Relaxed structures: WMo3Te8

One point defect at a time was put into WMo3Te8: Mo vacancy (site 2 of 2); Te vacancy (site 4 of 4). The perfect cell has 36 atoms. Its lattice was held, and the atoms relaxed.

A neutral Mo vacancy (site 2 of 2) in WMo3Te8 (P-6m2), 36-atom cell, spin-polarized, relaxed in rev-vdW-DF2 (VASP):
{"group": "P-62m", "cell": {"a": 6.122, "c": 28.156}, "sites": [["Mo", "2d", "1/3", "2/3", 0.5], ["Mo", "6i", 0, 0.6654, 0.2505], ["Te", "2e", 0, 0, 0.1862], ["Te", "2e", 0, 0, 0.3146], ["Te", "4h", "1/3", "2/3", 0.1859], ["Te", "4h", "1/3", "2/3", 0.3152], ["Te", "6i", 0, 0.6667, 0.0648], ["Te", "6i", 0, 0.6789, 0.4362], ["W", "1a", 0, 0, 0], ["W", "2c", "1/3", "2/3", 0]]}

A neutral Te vacancy (site 4 of 4) in WMo3Te8 (P-6m2), 36-atom cell, spin-polarized, relaxed in rev-vdW-DF2 (VASP):
{"group": "P31m", "cell": {"a": 6.122, "c": 28.156}, "sites": [["Mo", "1a", 0, 0, 0.2453], ["Mo", "1a", 0, 0, 0.751], ["Mo", "2b", "1/3", "2/3", 0.2461], ["Mo", "2b", "1/3", "2/3", 0.7503], ["Mo", "3c", 0, 0.4306, 0.4982], ["Te", "1a", 0, 0, 0.0629], ["Te", "1a", 0, 0, 0.4982], ["Te", "1a", 0, 0, 0.9334], ["Te", "2b", "1/3", "2/3", 0.0628], ["Te", "2b", "1/3", "2/3", 0.4264], ["Te", "2b", "1/3", "2/3", 0.5699], ["Te", "2b", "1/3", "2/3", 0.9335], ["Te", "3c", 0, 0.3312, 0.6861], ["Te", "3c", 0, 0.3312, 0.3102], ["Te", "3c", 0, 0.3342, 0.8149], ["Te", "3c", 0, 0.3343, 0.1814], ["W", "3c", 0, 0.3331, 0.9982]]}
